Relaxed structures: La2Zr2O7

In La2Zr2O7, one Zr atom in 8 was replaced by Mn or Sn. All runs used one cell of 44 atoms, in which the atoms and the lattice relaxed.

Mn substituting for Zr in La2Zr2O7 (Fd-3m), 1 in 8, spin-polarized, relaxed in HSE06:
{"group": "P2/m", "cell": {"a": 7.573, "b": 7.58, "c": 10.711, "beta": 90.08}, "sites": [["La", "1b", 0, 0.5, 0], ["La", "1c", 0, 0, 0.5], ["La", "1e", 0.5, 0.5, 0], ["La", "1g", 0.5, 0, 0.5], ["La", "4o", 0.2472, 0.2475, 0.753], ["Mn", "1a", 0, 0, 0], ["O", "2m", 0.2376, 0, 0.9302], ["O", "2m", 0.2496, 0, 0.333], ["O", "2m", 0.2497, 0, 0.626], ["O", "2n", 0.2419, 0.5, 0.1653], ["O", "2n", 0.2484, 0.5, 0.8753], ["O", "2n", 0.2495, 0.5, 0.5821], ["O", "4o", 0.0423, 0.2936, 0.3722], ["O", "4o", 0.0476, 0.188, 0.1179], ["O", "4o", 0.4545, 0.293, 0.374], ["O", "4o", 0.4636, 0.2071, 0.1261], ["Zr", "1d", 0.5, 0, 0], ["Zr", "1f", 0, 0.5, 0.5], ["Zr", "1h", 0.5, 0.5, 0.5], ["Zr", "4o", 0.2485, 0.2462, 0.2469]]}

Mn substituting for Zr in La2Zr2O7 (Fd-3m), 1 in 8, spin-polarized, relaxed in PBEsol:
{"group": "P2/m", "cell": {"a": 7.543, "b": 7.549, "c": 10.669, "beta": 90.05}, "sites": [["La", "1b", 0, 0.5, 0], ["La", "1c", 0, 0, 0.5], ["La", "1e", 0.5, 0.5, 0], ["La", "1g", 0.5, 0, 0.5], ["La", "4o", 0.2475, 0.2477, 0.7528], ["Mn", "1a", 0, 0, 0], ["O", "2m", 0.2376, 0, 0.9295], ["O", "2m", 0.2494, 0, 0.3348], ["O", "2m", 0.2495, 0, 0.626], ["O", "2n", 0.2416, 0.5, 0.1643], ["O", "2n", 0.2484, 0.5, 0.8754], ["O", "2n", 0.2495, 0.5, 0.5838], ["O", "4o", 0.0409, 0.2924, 0.3723], ["O", "4o", 0.0473, 0.1886, 0.1178], ["O", "4o", 0.4564, 0.2914, 0.374], ["O", "4o", 0.4651, 0.2088, 0.1261], ["Zr", "1d", 0.5, 0, 0], ["Zr", "1f", 0, 0.5, 0.5], ["Zr", "1h", 0.5, 0.5, 0.5], ["Zr", "4o", 0.2483, 0.2462, 0.2469]]}

Mn substituting for Zr in La2Zr2O7 (Fd-3m), 1 in 8, spin-polarized, relaxed in r2SCAN:
{"group": "P2/m", "cell": {"a": 7.596, "b": 7.602, "c": 10.743, "beta": 90.05}, "sites": [["La", "1b", 0, 0.5, 0], ["La", "1c", 0, 0, 0.5], ["La", "1e", 0.5, 0.5, 0], ["La", "1g", 0.5, 0, 0.5], ["La", "4o", 0.2471, 0.2475, 0.753], ["Mn", "1a", 0, 0, 0], ["O", "2m", 0.2377, 0, 0.9301], ["O", "2m", 0.2495, 0, 0.3332], ["O", "2m", 0.2496, 0, 0.626], ["O", "2n", 0.2418, 0.5, 0.1652], ["O", "2n", 0.2484, 0.5, 0.8754], ["O", "2n", 0.2495, 0.5, 0.5823], ["O", "4o", 0.0421, 0.2935, 0.3722], ["O", "4o", 0.0478, 0.188, 0.1179], ["O", "4o", 0.4548, 0.2928, 0.374], ["O", "4o", 0.4638, 0.2073, 0.1261], ["Zr", "1d", 0.5, 0, 0], ["Zr", "1f", 0, 0.5, 0.5], ["Zr", "1h", 0.5, 0.5, 0.5], ["Zr", "4o", 0.2485, 0.2463, 0.2469]]}

Mn substituting for Zr in La2Zr2O7 (Fd-3m), 1 in 8, spin-polarized, relaxed in r2SCAN+rVV10:
{"group": "P2/m", "cell": {"a": 7.577, "b": 7.581, "c": 10.715, "beta": 90.03}, "sites": [["La", "1b", 0, 0.5, 0], ["La", "1c", 0, 0, 0.5], ["La", "1e", 0.5, 0.5, 0], ["La", "1g", 0.5, 0, 0.5], ["La", "4o", 0.247, 0.2475, 0.753], ["Mn", "1a", 0, 0, 0], ["O", "2m", 0.2376, 0, 0.9302], ["O", "2m", 0.2495, 0, 0.626], ["O", "2m", 0.2496, 0, 0.3337], ["O", "2n", 0.2419, 0.5, 0.165], ["O", "2n", 0.2485, 0.5, 0.8754], ["O", "2n", 0.2495, 0.5, 0.5828], ["O", "4o", 0.0419, 0.2932, 0.3722], ["O", "4o", 0.0476, 0.1882, 0.1178], ["O", "4o", 0.4553, 0.2924, 0.3739], ["O", "4o", 0.4642, 0.2077, 0.1261], ["Zr", "1d", 0.5, 0, 0], ["Zr", "1f", 0, 0.5, 0.5], ["Zr", "1h", 0.5, 0.5, 0.5], ["Zr", "4o", 0.2486, 0.2462, 0.2469]]}

Sn substituting for Zr in La2Zr2O7 (Fd-3m), 1 in 8, relaxed in HSE06:
{"group": "P2/m", "cell": {"a": 7.617, "b": 7.619, "c": 10.774, "beta": 90.03}, "sites": [["La", "1b", 0, 0.5, 0], ["La", "1c", 0, 0, 0.5], ["La", "1e", 0.5, 0.5, 0], ["La", "1g", 0.5, 0, 0.5], ["La", "4o", 0.2503, 0.25, 0.7499], ["O", "2m", 0.2478, 0, 0.9207], ["O", "2m", 0.25, 0, 0.6251], ["O", "2m", 0.2501, 0, 0.3318], ["O", "2n", 0.2479, 0.5, 0.1682], ["O", "2n", 0.2498, 0.5, 0.8749], ["O", "2n", 0.25, 0.5, 0.5813], ["O", "4o", 0.0432, 0.2938, 0.3744], ["O", "4o", 0.0446, 0.2031, 0.1238], ["O", "4o", 0.4563, 0.2935, 0.3749], ["O", "4o", 0.458, 0.2063, 0.1255], ["Sn", "1a", 0, 0, 0], ["Zr", "1d", 0.5, 0, 0], ["Zr", "1f", 0, 0.5, 0.5], ["Zr", "1h", 0.5, 0.5, 0.5], ["Zr", "4o", 0.2497, 0.2491, 0.2494]]}

Sn substituting for Zr in La2Zr2O7 (Fd-3m), 1 in 8, relaxed in PBEsol:
{"group": "P2/m", "cell": {"a": 7.589, "b": 7.591, "c": 10.734, "beta": 90.02}, "sites": [["La", "1b", 0, 0.5, 0], ["La", "1c", 0, 0, 0.5], ["La", "1e", 0.5, 0.5, 0], ["La", "1g", 0.5, 0, 0.5], ["La", "4o", 0.2505, 0.2502, 0.7496], ["O", "2m", 0.2485, 0, 0.9186], ["O", "2m", 0.25, 0, 0.625], ["O", "2m", 0.2501, 0, 0.3334], ["O", "2n", 0.2481, 0.5, 0.1672], ["O", "2n", 0.2499, 0.5, 0.875], ["O", "2n", 0.25, 0.5, 0.5826], ["O", "4o", 0.0418, 0.2925, 0.3745], ["O", "4o", 0.0432, 0.2053, 0.1242], ["O", "4o", 0.458, 0.292, 0.375], ["O", "4o", 0.4589, 0.2076, 0.1254], ["Sn", "1a", 0, 0, 0], ["Zr", "1d", 0.5, 0, 0], ["Zr", "1f", 0, 0.5, 0.5], ["Zr", "1h", 0.5, 0.5, 0.5], ["Zr", "4o", 0.2499, 0.2492, 0.2497]]}

Sn substituting for Zr in La2Zr2O7 (Fd-3m), 1 in 8, relaxed in r2SCAN:
{"group": "P2/m", "cell": {"a": 7.639, "b": 7.641, "c": 10.805, "beta": 90.03}, "sites": [["La", "1b", 0, 0.5, 0], ["La", "1c", 0, 0, 0.5], ["La", "1e", 0.5, 0.5, 0], ["La", "1g", 0.5, 0, 0.5], ["La", "4o", 0.2503, 0.25, 0.7499], ["O", "2m", 0.2477, 0, 0.9207], ["O", "2m", 0.25, 0, 0.6251], ["O", "2m", 0.2501, 0, 0.3321], ["O", "2n", 0.2477, 0.5, 0.1681], ["O", "2n", 0.2497, 0.5, 0.875], ["O", "2n", 0.2499, 0.5, 0.5815], ["O", "4o", 0.043, 0.2936, 0.3743], ["O", "4o", 0.0446, 0.203, 0.1237], ["O", "4o", 0.4565, 0.2933, 0.3749], ["O", "4o", 0.4582, 0.2065, 0.1255], ["Sn", "1a", 0, 0, 0], ["Zr", "1d", 0.5, 0, 0], ["Zr", "1f", 0, 0.5, 0.5], ["Zr", "1h", 0.5, 0.5, 0.5], ["Zr", "4o", 0.2497, 0.249, 0.2494]]}

Sn substituting for Zr in La2Zr2O7 (Fd-3m), 1 in 8, relaxed in r2SCAN+rVV10:
{"group": "P2/m", "cell": {"a": 7.619, "b": 7.62, "c": 10.776, "beta": 90.02}, "sites": [["La", "1b", 0, 0.5, 0], ["La", "1c", 0, 0, 0.5], ["La", "1e", 0.5, 0.5, 0], ["La", "1g", 0.5, 0, 0.5], ["La", "4o", 0.2502, 0.25, 0.7499], ["O", "2m", 0.2476, 0, 0.9204], ["O", "2m", 0.25, 0, 0.6251], ["O", "2m", 0.2501, 0, 0.3325], ["O", "2n", 0.2477, 0.5, 0.1677], ["O", "2n", 0.2497, 0.5, 0.875], ["O", "2n", 0.2499, 0.5, 0.5819], ["O", "4o", 0.0427, 0.2933, 0.3743], ["O", "4o", 0.0444, 0.2032, 0.1237], ["O", "4o", 0.4569, 0.2929, 0.3749], ["O", "4o", 0.4586, 0.2068, 0.1255], ["Sn", "1a", 0, 0, 0], ["Zr", "1d", 0.5, 0, 0], ["Zr", "1f", 0, 0.5, 0.5], ["Zr", "1h", 0.5, 0.5, 0.5], ["Zr", "4o", 0.2498, 0.249, 0.2494]]}
